Trigonal CsRbZn2As2 from first principles

The starting structure is a calculated one from the Alexandria database (agm004754049).

How was it computed?
The geometry is from r2SCAN (VASP, 450 eV cutoff) under symmetry constraints. Single-point runs followed with the hybrid HSE06 (VASP).

Computing times, on virtual CPUs of a shared Intel Xeon server
Method | k-points | One run
r2SCAN (VASP) | 7×7×3 | not given
TASK (GPAW) | 7×7×3 | 2.4 min on 6 CPUs
Hartree-Fock (VASP) | 4×4×1 | not given
HSE06 (VASP) | 4×4×2 | not given
One run is the wall time to compute the 6-atom cell from scratch, at fixed geometry with those k-points, plus any analysis of its bands, orbitals and charges, which differs between methods. Semilocal runs correct the energies, forces and stresses of HSE06 (VASP) for a coarse k-mesh, and a single run's time leaves them out.

For the thermal conductivity, force constants were fitted to randomly displaced supercells, with k-meshes of their own, for the phonons' Boltzmann equation with three-phonon, four-phonon and isotope scattering. The crystal is perfect, ordered and at its 0 K volume, and conduction and scattering by electrons are left out. With r2SCAN or PBEsol, half of about 90 measured crystals came within a fifth and nine in ten within a factor of 2, not counting the softest and most anharmonic, for which no value is given. Where no program gave Born charges under r2SCAN, PBEsol's were used, which in eleven tests changed a value by up to 4%. A random alloy can conduct several times less than an ordered one, and tens of times less if its masses differ widely. A learned potential lacks long-range dipole forces, and is typically 10 to 25% from DFT. The HSE06 k-mesh is coarse, which can put its gap about 0.1 eV off.

Where are the atoms?
The crystal is trigonal (P-3m1). Its primitive cell in fractional coordinates:
a, b, c = 4.241, 4.241, 11.385 Å; α, β, γ = 90°, 90°, 120°
Zn 0.3333 0.6667 0.2592
Zn 0.6667 0.3333 0.7408
As 0.3333 0.6667 0.7409
As 0.6667 0.3333 0.2591
Rb 0 0 0.5
Cs 0 0 0

What is known of its stability?
At 0 K, PBEsol in the program VASP finds no imaginary vibration at the zone centre.

What does the calculation predict?
Property | Method and value
Band gap (eV) | r2SCAN gives 0.73, HSE06 gives 1.07
Formation energy (eV/atom) | r2SCAN gives −0.572
Volume per atom (Å³) | r2SCAN gives 29.56
Mean lattice thermal conductivity at 300 K (W/(m K)) | r2SCAN gives 2.54

In r2SCAN the gap is direct; the valence edge is mainly As p; the conduction edge is mainly As s and Zn s. Hartree-Fock typically makes a semiconductor's gap 5.9 eV too wide. Hartree-Fock in the program VASP disagrees on the band gap, giving 6.28 eV. Local-orbital LDA in the program PySCF disagrees on the band gap, giving 0.12 eV. mBJ in the program VASP has no result, as it failed a test of convergence.